Triclinic Ga8Al2As3PSb6 from first principles

This crystal was modelled from Ga4AlAs2Sb3 (Cm; itself made from GaSb by substitution) by replacing 25% of the As by P in an ordered pattern.

We optimised the atoms and lattice with plane-wave PBE. For comparison we relaxed it with the machine-learned potential PET-MAD-S 1.6+D3(BJ).

Computing times, on virtual CPUs of a shared Intel Xeon (Granite Rapids) server
Method | k-points | One run
PBE | 3×3×3 | 5.4 min on 2 CPUs
PET-MAD-S 1.6+D3(BJ) | n/a | under 1 s on 1 CPU
One run is the wall time to compute the 20-atom cell from scratch, at fixed geometry with those k-points, plus any analysis of its bands, orbitals and charges, which differs between methods.

The formation energy's elemental references include orthorhombic P.

The crystal is triclinic (P1). Its primitive cell in extended XYZ format, in Å:
20
Lattice="-7.0221 2.1252 0.0088 -0.0016 8.4955 0.0005 -1.9034 -2.124 -9.0373" pbc="T T T"
Al -3.293 6.432 -1.987
Al -3.297 2.065 -1.985
Ga -1.958 6.379 -9.029
Ga -0.083 4.241 -0.006
Ga -6.22 8.5 -3.704
Ga -6.27 4.243 -3.731
Ga -2.476 -0.007 -5.215
Ga -2.433 4.255 -5.265
Ga -5.805 2.128 -7.126
Ga -5.807 6.367 -7.112
P -3.835 8.497 -3.19
As -3.825 4.249 -3.177
As -6.978 2.115 -4.919
As -6.96 6.382 -4.91
Sb -0.667 6.384 -1.46
Sb -0.676 2.113 -1.47
Sb -3.175 6.377 -6.663
Sb -3.171 2.12 -6.656
Sb -6.371 -0.008 -8.599
Sb -6.392 4.257 -8.608

At 0 K, PET-MAD-S 1.6+D3(BJ) finds no imaginary vibration in a supercell of 80 atoms.

Band gap (eV): PBE gives 0.12
Formation energy (eV/atom): PBE gives −0.231, PET-MAD-S 1.6+D3(BJ) gives −0.303
Volume per atom (Å³): PBE gives 26.96, PET-MAD-S 1.6+D3(BJ) gives 25.66
Bulk modulus (GPa): PET-MAD-S 1.6+D3(BJ) gives 59

The PBE gap is so narrow that the bands may be crossed or inverted.